Relaxed structures from a DFT study of H on N's site in AlN (P63mc)

They can include metastable forms and reference structures, such as a clean host or a free molecule. Learned potentials proposed many of the starting structures, and made any amorphous part.

A periodic cell (Al78HN77, charge +1, atomic moments summing to 0.4 μB), relaxed in r2SCAN:
156
Lattice="10.8748 2.6908 4.9791 6.2141 5.3816 -9.9581 -1.5535 8.0724 9.9581" pbc="T T T"
Al 7.92 6.193 -7.486
N 7.746 6.292 -5.622
N 10.876 6.28 -5.566
N 4.632 6.275 -5.512
Al 4.657 4.471 -4.953
Al 7.763 4.482 -4.977
Al 6.196 7.184 -4.976
Al 9.323 7.179 -4.976
Al 12.43 7.179 -4.968
N 4.658 4.482 -3.063
N 7.764 4.496 -3.082
N 6.212 7.175 -3.08
N 9.314 7.17 -3.081
N 12.424 7.179 -3.068
N 15.556 7.245 -3.056
N 7.767 9.859 -3.068
N 10.857 9.867 -3.075
N 13.93 9.882 -3.081
Al 3.107 3.585 -2.485
Al 6.215 3.59 -2.482
Al 4.658 6.278 -2.481
Al 7.761 6.282 -2.478
Al 10.87 6.276 -2.48
Al 13.984 6.294 -2.48
Al 6.21 8.969 -2.483
Al 9.315 8.964 -2.48
Al 12.392 8.968 -2.477
Al 15.415 9.011 -2.394
N 1.621 0.857 -0.657
N 3.106 3.582 -0.582
N 6.215 3.589 -0.582
N 4.66 6.277 -0.584
N 7.764 6.281 -0.582
N 10.874 6.277 -0.577
N 13.983 6.283 -0.585
N 6.211 8.967 -0.584
N 9.322 8.962 -0.582
N 12.421 8.971 -0.579
N 7.782 11.645 -0.592
N 4.662 11.662 -0.578
N 10.877 11.656 -0.584
N 13.975 11.661 -0.574
Al 3.14 1.787 -0.024
Al 1.555 4.472 0.016
Al 4.662 4.486 0.005
Al 7.763 4.489 0.008
Al 10.876 4.483 0.006
Al 3.106 7.169 0.01
Al 6.21 7.175 0.01
Al 9.318 7.173 0.008
Al 12.428 7.176 0.007
Al 4.66 9.863 0.008
Al 7.769 9.855 0.003
Al 10.868 9.866 0.012
Al 13.952 9.878 0.042
Al 6.234 12.532 -0.023
Al 9.328 12.552 0
Al 12.42 12.562 0.012
H 0.445 1.567 1.51
N 3.148 1.791 1.882
N 1.505 4.428 1.921
N 4.65 4.48 1.906
N 7.765 4.485 1.91
N 10.883 4.478 1.925
N 3.099 7.164 1.908
N 6.21 7.174 1.908
N 9.323 7.171 1.91
N 12.428 7.175 1.91
N 4.659 9.876 1.907
N 7.773 9.854 1.903
N 10.875 9.863 1.913
N 13.972 9.869 1.929
N 6.231 12.527 1.882
N 9.328 12.552 1.903
N 12.428 12.56 1.914
N 15.525 12.56 1.925
Al 3.104 3.581 2.499
Al 6.21 3.587 2.494
Al 9.312 3.583 2.48
Al 1.547 6.266 2.496
Al 4.658 6.275 2.496
Al 7.763 6.28 2.494
Al 10.876 6.286 2.479
Al 3.109 8.966 2.492
Al 6.213 8.968 2.494
Al 9.323 8.964 2.499
Al 12.424 8.966 2.511
Al 7.791 11.633 2.492
Al 4.661 11.665 2.501
Al 10.88 11.655 2.502
Al 13.975 11.662 2.515
Al 9.358 14.342 2.495
Al 12.436 14.351 2.505
N -0.011 3.609 4.44
N 3.105 3.584 4.392
N 6.217 3.587 4.393
N 9.338 3.595 4.409
N 1.557 6.27 4.39
N 4.662 6.276 4.393
N 7.765 6.279 4.394
N 10.877 6.261 4.406
N 3.113 8.966 4.388
N 6.216 8.971 4.392
N 9.323 8.966 4.398
N 12.424 8.954 4.413
N 4.659 11.665 4.394
N 7.766 11.665 4.389
N 10.877 11.659 4.403
N 13.978 11.658 4.409
N 12.439 14.358 4.41
Al 10.948 4.444 4.754
Al 1.565 4.49 5
Al 4.661 4.486 4.984
Al 7.761 4.494 4.981
Al 3.11 7.174 4.98
Al 6.21 7.178 4.986
Al 9.31 7.175 4.98
Al 1.565 9.867 4.97
Al 4.664 9.864 4.981
Al 7.766 9.867 4.985
Al 10.873 9.865 4.992
Al 9.322 12.557 4.987
Al 12.429 12.558 4.994
Al 13.992 15.253 4.996
N 0.005 7.154 6.868
N 3.106 7.175 6.879
N 6.204 7.182 6.886
N 9.283 7.209 6.876
N 1.572 9.871 6.866
N 4.666 9.874 6.879
N 7.759 9.883 6.884
N 10.875 9.868 6.893
N 9.322 12.558 6.886
N 12.434 12.572 6.894
Al 0.037 8.947 7.41
Al 1.562 6.27 7.468
Al 4.656 6.279 7.473
Al 7.746 6.29 7.485
Al 3.121 8.969 7.462
Al 6.212 8.975 7.473
Al 9.306 9.001 7.476
Al 7.764 11.672 7.476
Al 10.877 11.667 7.479
Al 10.78 6.355 7.558
N 3.128 8.963 9.363
N 6.218 8.971 9.374
N 9.314 8.971 9.374
N 7.765 11.666 9.38
N 10.878 11.657 9.383
Al 9.296 7.19 9.995
Al 4.67 9.868 9.963
Al 7.764 9.87 9.965
Al 10.878 9.854 9.952
N 4.676 9.867 11.864
N 7.77 9.868 11.868
Al 9.322 8.972 12.457

A periodic cell (Al32HN31), relaxed in r2SCAN:
64
Lattice="7.7677 2.6908 -4.9791 -1.5535 8.0724 -4.9791 7.7677 2.6908 4.9791" pbc="T T T"
N 4.703 9.874 -8.041
N 7.797 9.856 -8.023
Al 3.135 8.962 -7.439
Al 6.248 8.956 -7.437
N 7.827 6.333 -5.641
N 4.697 6.259 -5.543
N 6.243 8.943 -5.537
N 3.119 8.954 -5.543
N 9.357 8.958 -5.541
N 10.906 11.64 -5.539
Al 7.694 4.542 -5.147
Al 3.137 7.157 -4.96
Al 9.356 7.166 -4.976
Al 4.685 9.833 -4.959
Al 10.903 9.853 -4.95
Al 12.456 12.538 -4.968
Al 4.718 4.468 -4.938
Al 6.261 7.134 -4.938
Al 0.014 7.176 -4.941
Al 7.799 9.835 -4.937
H 6.841 5.082 -3.861
N 1.601 4.484 -3.081
N 9.325 7.126 -3.068
N 3.136 7.159 -3.06
N 12.437 7.164 -3.069
N 4.68 9.835 -3.071
N 13.998 9.863 -3.076
N 4.699 4.459 -3.028
N 10.892 4.463 -3.043
N 6.243 7.178 -3.027
N 10.898 9.85 -3.05
N 7.791 9.853 -3.037
Al 3.138 3.573 -2.459
Al 7.778 6.208 -2.471
Al 1.587 6.27 -2.464
Al 4.686 6.266 -2.465
Al 10.898 6.254 -2.459
Al 3.129 8.946 -2.462
Al 9.337 8.944 -2.463
Al 6.238 8.962 -2.455
Al 12.457 8.953 -2.466
Al 6.291 3.592 -2.447
Al 9.322 3.579 -2.395
N 3.133 3.57 -0.564
N 13.975 6.216 -0.643
N 4.684 6.265 -0.569
N 7.793 6.262 -0.56
N 10.913 6.267 -0.56
N 6.242 8.962 -0.561
N 9.34 8.966 -0.568
N 1.528 0.915 -0.535
N 6.238 3.568 -0.545
N 9.379 3.555 -0.499
Al 3.115 1.783 0.039
Al 4.678 4.474 0.015
Al 7.808 4.46 0.004
Al 10.918 4.474 0.041
Al 6.233 7.168 0.009
Al 9.359 7.169 0.01
N 7.786 4.476 1.921
N 10.902 4.472 1.942
Al 7.803 6.296 2.447
Al 6.218 3.557 2.457
Al 9.343 3.578 2.509

A periodic cell (Al78HN77, charge -2), relaxed in r2SCAN:
156
Lattice="10.8748 2.6908 4.9791 6.2141 5.3816 -9.9581 -1.5535 8.0724 9.9581" pbc="T T T"
H 6.245 6.002 -8.702
Al 7.624 6.205 -7.337
N 10.909 6.278 -5.559
N 4.627 6.263 -5.519
N 7.88 6.219 -5.422
Al 6.244 7.146 -5.111
Al 4.665 4.49 -4.98
Al 12.458 7.181 -4.976
Al 9.37 7.176 -4.941
N 4.666 4.474 -3.069
N 6.224 7.181 -3.119
N 12.441 7.177 -3.076
N 15.523 7.153 -3.06
N 7.784 9.876 -3.075
N 10.906 9.869 -3.074
N 14.052 9.855 -3.069
N 7.773 4.46 -3.042
N 9.354 7.193 -3.046
Al 3.111 3.586 -2.487
Al 6.212 3.576 -2.483
Al 4.677 6.286 -2.526
Al 7.771 6.285 -2.536
Al 10.895 6.287 -2.479
Al 13.997 6.289 -2.482
Al 6.223 8.963 -2.517
Al 9.343 8.985 -2.486
Al 12.491 8.974 -2.49
Al 15.85 9.031 -2.512
N 1.551 0.928 -0.62
N 3.11 3.587 -0.587
N 6.206 3.584 -0.586
N 4.668 6.281 -0.606
N 7.765 6.286 -0.62
N 10.885 6.285 -0.586
N 13.986 6.268 -0.584
N 6.218 8.974 -0.602
N 9.324 8.987 -0.59
N 12.427 8.977 -0.589
N 4.67 11.676 -0.584
N 7.761 11.674 -0.582
N 10.875 11.668 -0.584
N 13.984 11.667 -0.585
Al 3.067 1.794 0.023
Al 4.654 4.488 0
Al 7.761 4.495 -0.025
Al 10.885 4.486 -0.015
Al 3.119 7.177 -0.003
Al 6.217 7.18 -0.013
Al 9.316 7.182 -0.029
Al 12.446 7.184 -0.01
Al 4.674 9.885 0.007
Al 7.764 9.877 0.001
Al 10.881 9.87 0
Al 13.991 9.866 -0.001
Al 6.199 12.607 0.046
Al 9.315 12.559 0.013
N 3.023 1.761 1.927
N 1.542 4.48 1.895
N 4.645 4.469 1.904
N 7.751 4.492 1.866
N 10.875 4.488 1.867
N 3.109 7.173 1.9
N 6.212 7.172 1.894
N 9.317 7.172 1.863
N 12.448 7.185 1.879
N 7.792 9.839 1.901
N 4.671 9.87 1.908
N 10.884 9.868 1.901
N 13.979 9.88 1.911
N 6.289 12.48 1.933
N 9.34 12.551 1.913
N 12.435 12.565 1.904
N 15.539 12.569 1.904
Al 9.31 3.592 2.448
Al 10.881 6.288 2.442
Al 3.07 3.564 2.497
Al 6.213 3.591 2.494
Al 1.55 6.263 2.487
Al 4.659 6.269 2.484
Al 7.772 6.277 2.479
Al 9.338 8.949 2.49
Al 3.118 8.972 2.485
Al 6.221 8.97 2.486
Al 12.438 8.97 2.494
Al 7.806 11.625 2.513
Al 4.675 11.693 2.504
Al 10.891 11.662 2.499
Al 13.993 11.669 2.493
Al 9.282 14.349 2.5
Al 12.427 14.361 2.499
N 9.276 3.586 4.299
N 10.883 6.333 4.297
N 0.004 3.616 4.396
N 3.119 3.586 4.402
N 6.223 3.595 4.395
N 1.565 6.281 4.389
N 4.669 6.281 4.387
N 7.775 6.282 4.377
N 3.116 8.965 4.388
N 6.223 8.964 4.391
N 9.336 8.963 4.388
N 12.441 8.973 4.392
N 7.803 11.629 4.413
N 4.676 11.651 4.415
N 10.893 11.662 4.398
N 13.997 11.667 4.394
N 12.452 14.356 4.393
Al 1.552 4.48 4.975
Al 4.673 4.487 4.983
Al 7.802 4.488 4.996
Al 10.804 4.528 5.011
Al 3.115 7.173 4.982
Al 6.229 7.17 4.982
Al 9.342 7.158 4.992
Al 12.418 7.165 4.975
Al 7.787 9.844 4.99
Al 1.562 9.864 4.976
Al 4.668 9.861 4.984
Al 10.885 9.863 4.979
Al 6.248 12.517 5.023
Al 9.337 12.557 4.989
Al 12.448 12.568 4.985
Al 14.009 15.295 5.009
N 0.003 7.183 6.875
N 3.113 7.176 6.886
N 6.225 7.168 6.883
N 9.303 7.23 6.885
N 1.559 9.867 6.871
N 4.663 9.852 6.887
N 7.769 9.874 6.888
N 10.881 9.874 6.878
N 9.333 12.562 6.889
N 12.435 12.557 6.882
Al 10.834 6.152 7.399
Al 1.551 6.286 7.48
Al 4.673 6.278 7.472
Al 7.803 6.266 7.465
Al -0.005 8.982 7.468
Al 3.102 8.97 7.481
Al 6.223 8.962 7.47
Al 9.328 8.981 7.478
Al 7.779 11.66 7.479
Al 10.89 11.661 7.469
N 3.094 8.974 9.385
N 6.207 8.972 9.37
N 9.324 8.98 9.374
N 7.771 11.662 9.372
N 10.885 11.656 9.365
Al 6.222 7.177 9.961
Al 9.334 7.176 9.954
Al 4.651 9.867 9.967
Al 7.768 9.864 9.953
Al 10.882 9.863 9.959
N 7.765 9.86 11.841
N 4.64 9.864 11.866
Al 9.325 8.98 12.457

A periodic cell (Al32HN31, charge -2), relaxed in r2SCAN:
64
Lattice="7.7677 2.6908 -4.9791 -1.5535 8.0724 -4.9791 7.7677 2.6908 4.9791" pbc="T T T"
N 7.783 9.912 -8.052
N 4.682 9.948 -8.044
Al 3.128 8.996 -7.458
Al 6.225 9.011 -7.474
N 4.663 6.271 -5.571
N 7.754 6.301 -5.645
N 3.106 8.934 -5.565
N 9.341 8.937 -5.574
N 6.222 8.965 -5.577
N 10.928 11.647 -5.539
Al 9.289 7.141 -4.96
Al 0.011 7.188 -4.976
Al 3.111 7.151 -4.964
Al 6.223 7.16 -4.972
Al 4.652 9.83 -4.953
Al 7.795 9.834 -4.969
Al 10.883 9.85 -4.975
Al 12.468 12.583 -4.97
Al 7.78 4.532 -4.851
N 1.503 4.483 -3.113
N 4.505 4.464 -3.095
N 11.027 4.467 -3.075
N 3.127 7.154 -3.064
N 6.216 7.194 -3.09
N 9.303 7.169 -3.074
N 12.404 7.188 -3.054
N 4.715 9.843 -3.057
N 7.786 9.846 -3.073
N 10.876 9.882 -3.073
N 13.959 9.891 -3.108
Al 7.723 5.948 -2.617
Al 3.027 3.574 -2.475
Al 6.15 3.736 -2.46
Al 9.394 3.686 -2.477
Al 4.708 6.233 -2.502
Al 10.846 6.25 -2.495
Al 1.556 6.271 -2.497
Al 3.189 8.941 -2.461
Al 6.256 8.943 -2.475
Al 9.322 8.944 -2.481
Al 12.426 8.977 -2.489
H 7.777 4.189 -1.986
N 1.555 0.879 -0.632
N 3.071 3.564 -0.577
N 7.768 6.232 -0.635
N 4.659 6.251 -0.591
N 10.884 6.253 -0.595
N 13.997 6.275 -0.621
N 9.328 8.949 -0.578
N 6.238 8.955 -0.572
N 6.112 3.523 -0.499
N 9.429 3.53 -0.512
Al 7.766 4.415 -0.111
Al 3.093 1.77 0.016
Al 4.618 4.462 0.033
Al 10.92 4.471 0.03
Al 6.233 7.14 -0.039
Al 9.304 7.131 -0.042
Al 12.443 7.159 0.001
N 7.765 4.472 1.839
N 10.882 4.482 1.923
Al 7.735 6.263 2.44
Al 6.22 3.583 2.459
Al 9.311 3.576 2.457

A periodic cell (Al78HN77, charge -1, atomic moments summing to 0.3 μB), relaxed in r2SCAN:
156
Lattice="10.8748 2.6908 4.9791 6.2141 5.3816 -9.9581 -1.5535 8.0724 9.9581" pbc="T T T"
Al 7.726 6.31 -7.394
N 10.887 6.275 -5.562
N 4.657 6.23 -5.517
N 7.819 6.246 -5.482
Al 4.665 4.465 -4.962
Al 6.225 7.17 -5.01
Al 9.342 7.174 -4.95
Al 12.437 7.177 -4.98
N 4.663 4.464 -3.06
N 7.766 4.47 -3.054
N 6.216 7.174 -3.079
N 9.332 7.181 -3.053
N 12.429 7.165 -3.08
N 15.56 7.236 -3.075
N 13.919 9.826 -3.127
N 7.775 9.875 -3.056
N 10.865 9.864 -3.077
Al 3.104 3.579 -2.482
Al 6.214 3.57 -2.478
Al 4.668 6.271 -2.499
Al 7.765 6.278 -2.502
Al 10.882 6.276 -2.487
Al 14.006 6.312 -2.492
Al 6.216 8.966 -2.498
Al 9.322 8.976 -2.477
Al 12.418 8.961 -2.496
Al 15.589 9.098 -2.484
N 1.528 0.91 -0.582
N 3.098 3.58 -0.585
N 6.209 3.578 -0.582
N 4.659 6.271 -0.591
N 7.767 6.277 -0.598
N 10.879 6.277 -0.591
N 13.987 6.269 -0.592
N 6.213 8.97 -0.589
N 9.321 8.975 -0.581
N 12.427 8.966 -0.592
N 4.663 11.665 -0.583
N 7.761 11.672 -0.578
N 10.876 11.659 -0.586
N 13.989 11.655 -0.572
Al 3.087 1.79 0.018
Al 4.651 4.477 0
Al 7.763 4.483 -0.013
Al 10.879 4.481 -0.009
Al 3.106 7.168 0.001
Al 6.212 7.174 -0.009
Al 9.32 7.176 -0.012
Al 12.438 7.175 -0.007
Al 4.662 9.871 0.003
Al 7.763 9.873 0
Al 10.881 9.866 0.002
Al 13.995 9.854 0.005
Al 12.438 12.549 -0.002
Al 6.205 12.576 0.021
Al 9.323 12.556 0.007
N 3.1 1.782 1.915
N 1.511 4.439 1.906
N 4.641 4.479 1.9
N 7.755 4.485 1.88
N 10.873 4.483 1.881
N 3.099 7.164 1.904
N 6.208 7.175 1.892
N 9.315 7.179 1.881
N 12.438 7.174 1.888
N 4.66 9.877 1.907
N 7.761 9.872 1.899
N 10.88 9.865 1.9
N 13.981 9.861 1.911
N 6.217 12.575 1.919
N 9.325 12.553 1.907
N 12.431 12.554 1.904
N 15.533 12.56 1.913
Al 3.079 3.574 2.501
Al 6.204 3.584 2.479
Al 9.313 3.583 2.454
Al 1.537 6.248 2.49
Al 4.658 6.272 2.492
Al 7.766 6.277 2.479
Al 10.874 6.282 2.459
Al 3.108 8.967 2.49
Al 6.212 8.969 2.492
Al 9.32 8.973 2.478
Al 12.431 8.963 2.494
Al 4.66 11.686 2.502
Al 7.765 11.668 2.497
Al 10.879 11.658 2.493
Al 13.985 11.656 2.493
Al 9.316 14.347 2.498
Al 12.432 14.349 2.491
N 9.294 3.569 4.327
N 10.876 6.302 4.335
N 3.112 3.583 4.403
N 6.203 3.58 4.369
N 1.562 6.282 4.393
N 4.668 6.276 4.393
N 7.772 6.274 4.37
N 3.111 8.965 4.392
N 6.219 8.959 4.394
N 9.324 8.979 4.368
N 12.429 8.961 4.394
N 4.67 11.647 4.405
N 7.776 11.65 4.396
N 10.883 11.661 4.393
N 13.984 11.657 4.396
N 12.437 14.351 4.392
N 0.035 3.618 4.452
Al 1.568 4.492 5.001
Al 4.665 4.48 4.981
Al 7.765 4.474 4.964
Al 10.813 4.512 4.978
Al 3.114 7.172 4.982
Al 6.232 7.161 4.993
Al 9.328 7.179 4.967
Al 12.412 7.161 4.986
Al 1.556 9.863 4.979
Al 4.667 9.855 4.984
Al 7.776 9.858 4.98
Al 10.876 9.863 4.977
Al 6.226 12.537 5.007
Al 9.326 12.555 4.982
Al 12.435 12.561 4.983
Al 13.988 15.266 4.983
N 9.33 7.248 6.833
N 0.001 7.177 6.882
N 3.116 7.172 6.884
N 6.25 7.152 6.889
N 4.666 9.849 6.886
N 1.551 9.859 6.881
N 7.767 9.873 6.879
N 10.886 9.881 6.876
N 9.322 12.555 6.884
N 12.441 12.576 6.882
Al 7.861 6.226 7.47
Al 10.797 6.166 7.489
Al 1.557 6.285 7.48
Al 4.684 6.276 7.469
Al 6.229 8.946 7.467
Al -0.011 8.972 7.475
Al 3.106 8.964 7.476
Al 9.33 8.983 7.462
Al 7.769 11.655 7.473
Al 10.887 11.669 7.464
H 9.521 5.267 7.933
N 3.097 8.969 9.376
N 6.215 8.964 9.367
N 9.327 8.973 9.366
N 7.769 11.657 9.369
N 10.88 11.659 9.363
Al 9.335 7.173 9.966
Al 4.66 9.856 9.961
Al 7.771 9.858 9.95
Al 10.879 9.865 9.958
N 7.769 9.856 11.844
N 4.659 9.858 11.858
Al 9.322 8.97 12.454

A periodic cell (Al32HN31, charge -1, atomic moments summing to 0.4 μB), relaxed in r2SCAN:
64
Lattice="7.7677 2.6908 -4.9791 -1.5535 8.0724 -4.9791 7.7677 2.6908 4.9791" pbc="T T T"
N 4.584 9.845 -8.141
N 7.822 9.914 -8.115
Al 6.213 9.104 -7.501
N 4.654 6.322 -5.597
N 7.752 6.318 -5.61
N 3.086 9.011 -5.597
N 6.206 9.018 -5.589
N 9.312 9.005 -5.601
N 10.855 11.693 -5.618
Al 7.662 4.515 -4.989
Al -0.011 7.231 -5.005
Al 3.103 7.219 -5.003
Al 6.213 7.218 -5.002
Al 9.304 7.215 -5.013
Al 4.646 9.924 -5.024
Al 7.766 9.908 -4.988
Al 10.855 9.912 -5.008
Al 12.401 12.593 -5.035
N 1.559 4.524 -3.095
N 4.68 4.512 -3.105
N 10.859 4.516 -3.112
N 3.129 7.207 -3.109
N 6.247 7.187 -3.101
N 12.396 7.23 -3.116
N 9.326 7.251 -3.127
N 4.653 9.892 -3.13
N 7.754 9.907 -3.088
N 10.851 9.903 -3.107
N 13.969 9.945 -3.093
Al 6.293 3.578 -2.576
Al 3.118 3.632 -2.506
Al 7.854 6.234 -2.505
Al 1.562 6.327 -2.522
Al 4.684 6.307 -2.516
Al 10.842 6.308 -2.516
Al 3.086 9.005 -2.532
Al 6.211 8.991 -2.521
Al 9.307 9.011 -2.513
Al 12.421 9.026 -2.52
Al 10.843 11.688 -2.515
Al 9.235 3.683 -2.436
H 7.765 3.06 -2.142
N 13.913 6.292 -0.702
N 1.509 0.957 -0.61
N 3.089 3.631 -0.614
N 6.174 3.659 -0.618
N 4.647 6.336 -0.615
N 10.856 6.326 -0.61
N 7.751 6.356 -0.579
N 6.2 9.021 -0.628
N 9.319 9.019 -0.621
N 9.365 3.622 -0.52
Al 7.77 4.533 -0.059
Al 3.075 1.836 -0.021
Al 4.634 4.543 -0.03
Al 10.882 4.534 -0.001
Al 6.198 7.239 -0.013
Al 9.31 7.229 -0.011
Al 12.419 7.214 -0.031
N 7.737 4.537 1.856
N 10.858 4.533 1.897
Al 6.183 3.625 2.41
Al 7.749 6.333 2.449
Al 9.284 3.643 2.455

A periodic cell (Al78HN77, charge -1, atomic moments summing to 0.4 μB), relaxed in r2SCAN:
156
Lattice="10.8748 2.6908 4.9791 6.2141 5.3816 -9.9581 -1.5535 8.0724 9.9581" pbc="T T T"
Al 7.686 6.32 -7.388
H 6.222 5.682 -7.047
N 10.886 6.278 -5.558
N 4.633 6.311 -5.547
N 7.831 6.28 -5.462
Al 4.661 4.51 -4.981
Al 7.782 4.486 -4.957
Al 6.23 7.178 -4.993
Al 12.434 7.176 -4.975
Al 9.35 7.188 -4.942
N 4.658 4.49 -3.074
N 7.772 4.475 -3.053
N 15.466 7.118 -3.127
N 6.214 7.182 -3.07
N 12.418 7.175 -3.074
N 7.779 9.873 -3.063
N 10.89 9.871 -3.068
N 14.011 9.852 -3.07
N 9.337 7.189 -3.045
Al 3.109 3.589 -2.48
Al 6.21 3.589 -2.488
Al 4.664 6.287 -2.488
Al 7.77 6.285 -2.498
Al 10.877 6.281 -2.476
Al 13.962 6.265 -2.489
Al 15.633 8.927 -2.526
Al 6.217 8.974 -2.486
Al 9.333 8.98 -2.472
Al 12.451 8.968 -2.481
N 1.535 0.909 -0.581
N 3.106 3.586 -0.582
N 6.207 3.589 -0.588
N 4.66 6.282 -0.582
N 7.768 6.285 -0.591
N 10.879 6.279 -0.58
N 13.98 6.283 -0.585
N 6.215 8.981 -0.579
N 9.326 8.975 -0.575
N 12.425 8.972 -0.579
N 4.663 11.671 -0.594
N 7.776 11.665 -0.594
N 10.878 11.662 -0.584
N 13.982 11.67 -0.58
Al 3.089 1.791 0.023
Al 1.553 4.482 0.011
Al 4.655 4.486 0.009
Al 7.761 4.49 -0.011
Al 10.876 4.485 0.002
Al 3.11 7.183 0.009
Al 6.215 7.184 0.001
Al 9.322 7.177 0.004
Al 12.431 7.18 0.01
Al 4.664 9.888 0.02
Al 7.771 9.876 0.009
Al 10.877 9.869 0.012
Al 13.977 9.879 0.013
Al 6.221 12.569 0.012
Al 9.322 12.56 0.009
N 3.097 1.785 1.914
N 1.578 4.521 1.899
N 4.654 4.487 1.909
N 7.754 4.494 1.883
N 10.871 4.483 1.892
N 3.117 7.197 1.909
N 6.215 7.188 1.905
N 9.323 7.171 1.904
N 12.429 7.176 1.91
N 4.669 9.913 1.92
N 7.78 9.864 1.909
N 10.877 9.864 1.912
N 13.977 9.875 1.918
N 6.283 12.562 1.878
N 9.34 12.558 1.908
N 12.43 12.554 1.902
N 15.534 12.562 1.914
Al 3.091 3.575 2.505
Al 6.209 3.591 2.494
Al 9.307 3.585 2.454
Al 1.563 6.293 2.497
Al 4.662 6.284 2.494
Al 7.766 6.281 2.494
Al 10.875 6.27 2.497
Al 3.119 8.999 2.491
Al 6.21 8.992 2.494
Al 9.324 8.963 2.5
Al 12.431 8.97 2.5
Al 7.782 11.665 2.494
Al 10.88 11.659 2.498
Al 13.984 11.668 2.504
Al 4.669 11.772 2.494
Al 9.309 14.352 2.499
Al 12.422 14.35 2.482
N 9.275 3.566 4.321
N 0.004 3.617 4.438
N 3.116 3.597 4.409
N 6.213 3.59 4.395
N 1.561 6.291 4.398
N 4.667 6.285 4.396
N 7.772 6.276 4.395
N 10.877 6.268 4.394
N 3.11 8.98 4.394
N 6.217 8.973 4.398
N 9.327 8.954 4.402
N 12.432 8.971 4.397
N 4.665 11.675 4.407
N 7.779 11.65 4.401
N 10.876 11.653 4.397
N 13.986 11.67 4.404
N 12.414 14.34 4.371
Al 1.561 4.495 4.996
Al 4.668 4.491 4.988
Al 7.776 4.476 4.988
Al 10.808 4.457 5.016
Al 3.115 7.187 4.982
Al 6.223 7.177 4.985
Al 9.334 7.156 5.004
Al 1.554 9.872 4.983
Al 4.663 9.882 4.978
Al 7.776 9.86 4.987
Al 10.877 9.861 4.988
Al 9.323 12.557 4.987
Al 12.425 12.559 4.986
Al 13.966 15.244 4.962
N 9.36 7.144 6.901
N 0.003 7.18 6.884
N 3.116 7.18 6.881
N 6.232 7.17 6.885
N 1.551 9.868 6.883
N 4.662 9.865 6.883
N 7.78 9.853 6.889
N 10.875 9.864 6.886
N 12.415 12.544 6.884
N 9.32 12.558 6.89
Al 10.959 6.201 7.493
Al 1.56 6.285 7.475
Al 4.672 6.282 7.474
Al 7.797 6.26 7.477
Al 9.338 8.943 7.476
Al -0.009 8.975 7.48
Al 3.105 8.972 7.476
Al 6.217 8.965 7.469
Al 7.771 11.651 7.475
Al 10.872 11.653 7.473
N 3.099 8.972 9.374
N 6.209 8.971 9.369
N 9.325 8.974 9.373
N 7.768 11.66 9.372
N 10.875 11.662 9.37
Al 6.216 7.178 9.962
Al 9.324 7.181 9.971
Al 4.653 9.869 9.961
Al 7.768 9.863 9.952
Al 10.877 9.87 9.965
N 7.764 9.858 11.843
N 4.654 9.87 11.859
Al 9.321 8.975 12.451

A periodic cell (Al32HN31, charge +1, atomic moments summing to 0.4 μB), relaxed in r2SCAN:
64
Lattice="7.7677 2.6908 -4.9791 -1.5535 8.0724 -4.9791 7.7677 2.6908 4.9791" pbc="T T T"
N 7.788 9.794 -8.084
N 4.671 9.877 -8.06
Al 6.218 8.948 -7.475
N 4.661 6.251 -5.573
N 3.123 8.939 -5.59
N 6.215 8.939 -5.585
N 9.323 8.931 -5.577
N 10.885 11.636 -5.578
N 7.764 6.225 -5.547
Al 7.843 4.414 -5.106
Al 3.107 7.147 -4.99
Al 9.318 7.137 -4.985
Al 6.202 7.15 -4.987
Al 4.667 9.83 -4.982
Al 7.765 9.831 -5.01
Al 10.871 9.841 -4.991
Al 12.436 12.535 -4.983
N 1.533 4.442 -3.086
N 4.595 4.467 -3.093
N 10.924 4.461 -3.103
N 9.293 7.119 -3.083
N 3.099 7.151 -3.089
N 6.171 7.195 -3.093
N 12.419 7.153 -3.074
N 7.774 9.837 -3.112
N 10.874 9.837 -3.094
N 13.972 9.842 -3.074
N 4.665 9.86 -3.084
H 7.162 4.799 -2.841
Al 3.07 3.549 -2.499
Al 9.442 3.491 -2.549
Al 1.572 6.224 -2.495
Al 10.871 6.243 -2.495
Al 4.642 6.258 -2.493
Al 3.137 8.937 -2.496
Al 9.325 8.943 -2.505
Al 12.421 8.945 -2.488
Al 6.209 8.977 -2.5
Al 10.875 11.625 -2.506
Al 6.049 3.544 -2.433
Al 7.699 6.396 -2.436
N 9.306 3.568 -0.653
N 1.614 0.833 -0.648
N 3.104 3.556 -0.598
N 6.205 3.564 -0.582
N 10.878 6.249 -0.604
N 4.657 6.251 -0.596
N 7.759 6.254 -0.584
N 14.003 6.265 -0.567
N 6.216 8.944 -0.599
N 9.331 8.927 -0.61
Al 3.133 1.763 -0.022
Al 4.643 4.468 0.011
Al 7.764 4.458 -0.008
Al 10.88 4.461 -0.029
Al 9.33 7.144 -0.004
Al 6.194 7.156 0.01
Al 12.42 7.156 -0.009
Al 7.782 9.815 -0.022
N 7.77 4.454 1.896
N 10.881 4.454 1.87
Al 9.342 3.549 2.44
Al 6.207 3.569 2.482
Al 7.755 6.25 2.483
